Computed properties of V4GaC2As (P-6m2)

The starting structure is a calculated one from the Open Quantum Materials Database.

Our DFT code relaxed the cell in r2SCAN, with our DFT code's soft PAW datasets, plane waves to 500 eV, Gaussian smearing of 0.1 eV. A copy was also relaxed with PBEsol (our DFT code).

Computing times, on virtual CPUs of a shared AMD EPYC server
Method | k-points | One run
r2SCAN (our DFT code) | 16×16×4 | 94 s on 1 CPU
PBEsol (our DFT code) | 16×16×4 | 57 s on 1 CPU
LAK (VASP) | 16×16×4 | not given
HSE06 (our DFT code) | 13×13×3 | 58 s on 6 CPUs
One run is the wall time to compute the 8-atom cell from scratch, at fixed geometry with those k-points, plus any analysis of its bands, orbitals and charges, which differs between methods.

The formation energy's elemental references include diamond-cubic C. The resistivity is only the part that phonons cause in a perfect, ordered crystal, by the Boltzmann equation with harmonic phonons and no thermal expansion. In tests, half of 74 compounds measured 1.1 to 2 times r2SCAN's value, or 1.2 to 2.1 times PBEsol's, in part from their defects. A quarter measured more, carbides often several times as much, and a few about a third less than was computed. The mean over directions is the inverse of the mean conductivity, and is near a polycrystal's value.

The crystal is hexagonal (P-6m2). Its primitive cell in extended XYZ format, in Å:
8
Lattice="3.0151 0 0 -1.5076 2.6112 0 0 0 11.9898" pbc="T T T"
C 1.508 0.87 3.091
C 1.508 0.87 8.899
V 0 0 4.188
V 0 0 7.802
V 0 1.741 2.057
V 0 1.741 9.933
Ga 0 0 0
As 0 1.741 5.995

Formation energy (eV/atom): r2SCAN gives −0.620, PBEsol gives −0.606
Volume per atom (Å³): r2SCAN gives 11.80, PBEsol gives 11.57
Resistivity from phonons at 300 K (mean over directions), in μΩ cm: r2SCAN gives 33.3, PBEsol gives 27.9
Bulk modulus (GPa): PBEsol gives 201

It has no band gap in r2SCAN, and the states at the Fermi level are mainly V d. It has none in HSE06 either.

At 0 K, r2SCAN finds no imaginary vibration in a supercell of 400 atoms.